Relaxed structures: SnSi9

In SnSi9, one Sn atom in 4 was replaced by Al or Ga. All runs used one cell of 40 atoms, in which the atoms and the lattice relaxed.

SnSi9 (I-4), relaxed in SCAN+rVV10 (VASP):
{"group": "I-4", "cell": {"a": 8.728, "c": 5.532}, "sites": [["Si", "2c", 0, 0.5, 0.25], ["Si", "8g", 0.0999, 0.3046, 0.501], ["Si", "8g", 0.1072, 0.7875, 0.7284], ["Sn", "2a", 0, 0, 0]]}

Al substituting for Sn in SnSi9 (I-4), 1 in 4, relaxed in r2SCAN (VASP):
{"group": "I-4", "cell": {"a": 12.363, "c": 11.063}, "sites": [["Al", "2a", 0, 0, 0], ["Si", "8g", 0.0504, 0.1529, 0.1298], ["Si", "8g", 0.0522, 0.6599, 0.8858], ["Si", "8g", 0.0526, 0.1597, 0.6362], ["Si", "8g", 0.0532, 0.66, 0.3852], ["Si", "8g", 0.1011, 0.7984, 0.2487], ["Si", "8g", 0.1022, 0.2978, 0.5002], ["Si", "8g", 0.1024, 0.2961, 0.0015], ["Si", "8g", 0.1025, 0.7995, 0.7521], ["Si", "8g", 0.2497, 0.7501, 0.6257], ["Sn", "2b", 0, 0, 0.5], ["Sn", "2c", 0, 0.5, 0.25], ["Sn", "2d", 0, 0.5, 0.75]]}

Al substituting for Sn in SnSi9 (I-4), 1 in 4, relaxed in PBEsol (VASP):
{"group": "I-4", "cell": {"a": 12.346, "c": 11.048}, "sites": [["Al", "2a", 0, 0, 0], ["Si", "8g", 0.0503, 0.1529, 0.1301], ["Si", "8g", 0.0522, 0.66, 0.886], ["Si", "8g", 0.0527, 0.1598, 0.6365], ["Si", "8g", 0.0532, 0.66, 0.3855], ["Si", "8g", 0.101, 0.7981, 0.2487], ["Si", "8g", 0.1024, 0.2958, 0.0015], ["Si", "8g", 0.1024, 0.2976, 0.5002], ["Si", "8g", 0.1027, 0.7994, 0.7519], ["Si", "8g", 0.2497, 0.75, 0.6257], ["Sn", "2b", 0, 0, 0.5], ["Sn", "2c", 0, 0.5, 0.25], ["Sn", "2d", 0, 0.5, 0.75]]}

Al substituting for Sn in SnSi9 (I-4), 1 in 4, relaxed in SCAN+rVV10 (VASP):
{"group": "I-4", "cell": {"a": 12.318, "c": 11.025}, "sites": [["Al", "2a", 0, 0, 0], ["Si", "8g", 0.0503, 0.1531, 0.1299], ["Si", "8g", 0.0522, 0.6602, 0.8858], ["Si", "8g", 0.0528, 0.1599, 0.6363], ["Si", "8g", 0.0533, 0.6601, 0.3854], ["Si", "8g", 0.1011, 0.7982, 0.2488], ["Si", "8g", 0.1022, 0.2979, 0.5003], ["Si", "8g", 0.1024, 0.2961, 0.0014], ["Si", "8g", 0.1024, 0.7997, 0.752], ["Si", "8g", 0.2497, 0.7502, 0.6257], ["Sn", "2b", 0, 0, 0.5], ["Sn", "2c", 0, 0.5, 0.25], ["Sn", "2d", 0, 0.5, 0.75]]}

Ga substituting for Sn in SnSi9 (I-4), 1 in 4, relaxed in r2SCAN (VASP):
{"group": "I-4", "cell": {"a": 12.351, "c": 11.05}, "sites": [["Ga", "2a", 0, 0, 0], ["Si", "8g", 0.0498, 0.1508, 0.1277], ["Si", "8g", 0.0519, 0.6599, 0.8861], ["Si", "8g", 0.0526, 0.1598, 0.6364], ["Si", "8g", 0.0535, 0.6603, 0.3846], ["Si", "8g", 0.1008, 0.7989, 0.2479], ["Si", "8g", 0.1019, 0.2979, 0.5001], ["Si", "8g", 0.1022, 0.7999, 0.7529], ["Si", "8g", 0.1028, 0.2957, 0.0015], ["Si", "8g", 0.2494, 0.2496, 0.3739], ["Sn", "2b", 0, 0, 0.5], ["Sn", "2c", 0, 0.5, 0.25], ["Sn", "2d", 0, 0.5, 0.75]]}

Ga substituting for Sn in SnSi9 (I-4), 1 in 4, relaxed in PBEsol (VASP):
{"group": "I-4", "cell": {"a": 12.333, "c": 11.035}, "sites": [["Ga", "2a", 0, 0, 0], ["Si", "8g", 0.0498, 0.1505, 0.1276], ["Si", "8g", 0.0518, 0.6599, 0.8863], ["Si", "8g", 0.0527, 0.1598, 0.6367], ["Si", "8g", 0.0535, 0.6604, 0.3849], ["Si", "8g", 0.1006, 0.7987, 0.2477], ["Si", "8g", 0.102, 0.2977, 0.5001], ["Si", "8g", 0.1024, 0.7998, 0.7528], ["Si", "8g", 0.1029, 0.2954, 0.0016], ["Si", "8g", 0.2495, 0.2496, 0.3738], ["Sn", "2b", 0, 0, 0.5], ["Sn", "2c", 0, 0.5, 0.25], ["Sn", "2d", 0, 0.5, 0.75]]}

Ga substituting for Sn in SnSi9 (I-4), 1 in 4, relaxed in SCAN+rVV10 (VASP):
{"group": "I-4", "cell": {"a": 12.307, "c": 11.01}, "sites": [["Ga", "2a", 0, 0, 0], ["Si", "8g", 0.0497, 0.1509, 0.1278], ["Si", "8g", 0.0519, 0.6602, 0.8861], ["Si", "8g", 0.0529, 0.1599, 0.6365], ["Si", "8g", 0.0536, 0.6603, 0.3849], ["Si", "8g", 0.1009, 0.7986, 0.2479], ["Si", "8g", 0.1018, 0.2981, 0.5003], ["Si", "8g", 0.1021, 0.8001, 0.7527], ["Si", "8g", 0.1029, 0.2955, 0.0015], ["Si", "8g", 0.2491, 0.2496, 0.374], ["Sn", "2b", 0, 0, 0.5], ["Sn", "2c", 0, 0.5, 0.25], ["Sn", "2d", 0, 0.5, 0.75]]}
